Na2CdHfSe2Te2 (Fmm2)

This crystal was built from Ag2CdSnSe2Te2 (Fmm2) by replacing Sn by Hf, then replacing Ag by Na.

Method
Structure relaxed by HSE06 in our DFT code. Relaxed separately: r2SCAN (our DFT code) and the machine-learned potential MACE-MPA-0.

Computing times, on virtual CPUs of a shared AMD EPYC server
Method | k-points | One run
HSE06 (our DFT code) | 3×3×3 | 64 s on 2 CPUs
r2SCAN (our DFT code) | 4×4×4 | 79 s on 1 CPU
r2SCAN+D3(BJ) (our DFT code) | 4×4×4 | 37 s on 2 CPUs
DD-PBE0 (VASP) | 3×3×3 | not given
MACE-MPA-0 | n/a | under 1 s on 1 CPU
One run is the wall time to compute the 8-atom cell from scratch, at fixed geometry with those k-points, plus any analysis of its bands, orbitals and charges, which differs between methods. One run of DD-PBE0 (VASP) leaves out the run for its permittivity. Semilocal runs correct the energies, forces and stresses of HSE06 (our DFT code) for a coarse k-mesh, and a single run's time leaves them out.

Spin-orbit coupling is left out of the properties listed below, though the crystal holds Te. The HSE06 k-mesh is coarse, which can put its gap about 0.05 eV off.

Properties
Property | HSE06 | r2SCAN | MACE-MPA-0
Band gap (eV) | 1.62 | 1.19 | n/a
Formation energy (eV/atom) | −0.976 | −1.005 | −0.852
Volume per atom (Å³) | 34.70 | 34.41 | 35.59
Bulk modulus (GPa) | n/a | n/a | 23
Highest TO phonon at Γ (cm⁻¹) | 227 | 227 | 211

In HSE06 the gap is indirect. The hybrid DD-PBE0 in the program VASP disagrees on the band gap, giving 2.08 eV. PBEsol in our DFT code disagrees on the band gap, giving 0.78 eV.

Stability
At 0 K, HSE06 finds no imaginary vibration at the zone centre, though PBEsol in our DFT code finds almost no stiffness against one strain.

Structure
data_Na2CdHfSe2Te2
_symmetry_space_group_name_H-M 'Fmm2'
_symmetry_Int_Tables_number 42
_cell_length_a 8.666
_cell_length_b 9.067
_cell_length_c 14.131
_cell_angle_alpha 90
_cell_angle_beta 90
_cell_angle_gamma 90
loop_
_atom_site_label
_atom_site_fract_x
_atom_site_fract_y
_atom_site_fract_z
Se1 0.2613 0 0.1279
Na1 0.25 0.25 0.0024
Cd1 0 0 0.2359
Hf1 0 0 0.7298
Te1 0 0.2604 0.347

Na has 2 Se at 2.88 and 2 Te at 3.09 Å; Hf has 2 Se at 2.52 and 2 Te at 2.73 Å; Cd has 2 Se at 2.73 and 2 Te at 2.83 Å.